Ti3MnCr4 (Im-3m)

This crystal was built from V3Cr5 (Im-3m) by replacing V by Ti, then replacing 20% of the Cr by Mn in an ordered pattern.

Method
We optimised the atoms and lattice with plane-wave PBEsol in VASP, keeping the symmetry. We then ran mTASK (VASP) on the result. For comparison we relaxed it with the machine-learned potential MACE-MPA-0 and r2SCAN (VASP).

Computing times, on virtual CPUs of a shared Intel Xeon server
Method | k-points | One run
PBEsol (VASP) | 10×10×10 | 79 s on 2 CPUs
mTASK (VASP) | 10×10×10 | 30 min on 1 CPU
r2SCAN (VASP) | 10×10×10 | 85 s on 6 CPUs
RPA@PBEsol (VASP) | n/a | 59 min on 16 CPUs
MACE-MPA-0 | n/a | under 1 s on 1 CPU
One run is the wall time to compute the 8-atom cell from scratch, at fixed geometry with those k-points, plus any analysis of its bands, orbitals and charges, which differs between methods. The RPA's time for a cell covers about twenty starts of its program, on the primitive cell and several k-meshes, which count as one run.

The properties listed below are for a state with no moment on Cr or Mn. The formation energy's elemental references include antiferromagnetic fcc Mn. mTASK is a more strongly nonlocal form of the meta-GGA TASK, made for the gaps of low-dimensional materials. The density of states is a broadened average over interpolated bands, and can be 20% or more from the value at the Fermi level itself.

Properties
Formation energy (eV/atom): PBEsol gives 0.056, MACE-MPA-0 gives 0.055, r2SCAN gives 0.300
Volume per atom (Å³): PBEsol gives 12.54, MACE-MPA-0 gives 13.45, r2SCAN gives 12.85
Bulk modulus (GPa): MACE-MPA-0 gives 133
Density of states within 0.4 eV of E_F (states/eV per atom): PBEsol gives 1.37, mTASK gives 1.26, r2SCAN gives 1.38

It has no band gap in PBEsol, and the states at the Fermi level are mainly Cr d.

Stability
At 0 K, MACE-MPA-0 finds no imaginary vibration in a supercell of 64 atoms. In PBEsol it is unstable against its elements. The RPA's numerical error is about 5 meV per atom in a crystal with a clear gap and 15 in one without (40 in a magnetic metal), or at times three times that, so it doesn't resolve smaller differences. Its formation energies count from magnetic elements whose own energies can be 0.1 to 0.2 eV per atom off. In RPA@PBEsol (VASP), at the PBEsol geometry and so with some strain energy, this crystal's formation energy from the elements is 0.109 eV/atom.

Structure
The crystal is cubic (Im-3m). Its primitive cell in POSCAR format:
Ti3MnCr4
1.0
-2.9275 2.9275 2.9275
2.9275 -2.9275 2.9275
2.9275 2.9275 -2.9275
Ti Mn Cr
3 1 4
Direct
0 0.5 0.5
0.5 0 0.5
0.5 0.5 0
0 0 0
0.5 0.5 0.5
0.5 0 0
0 0 0.5
0 0.5 0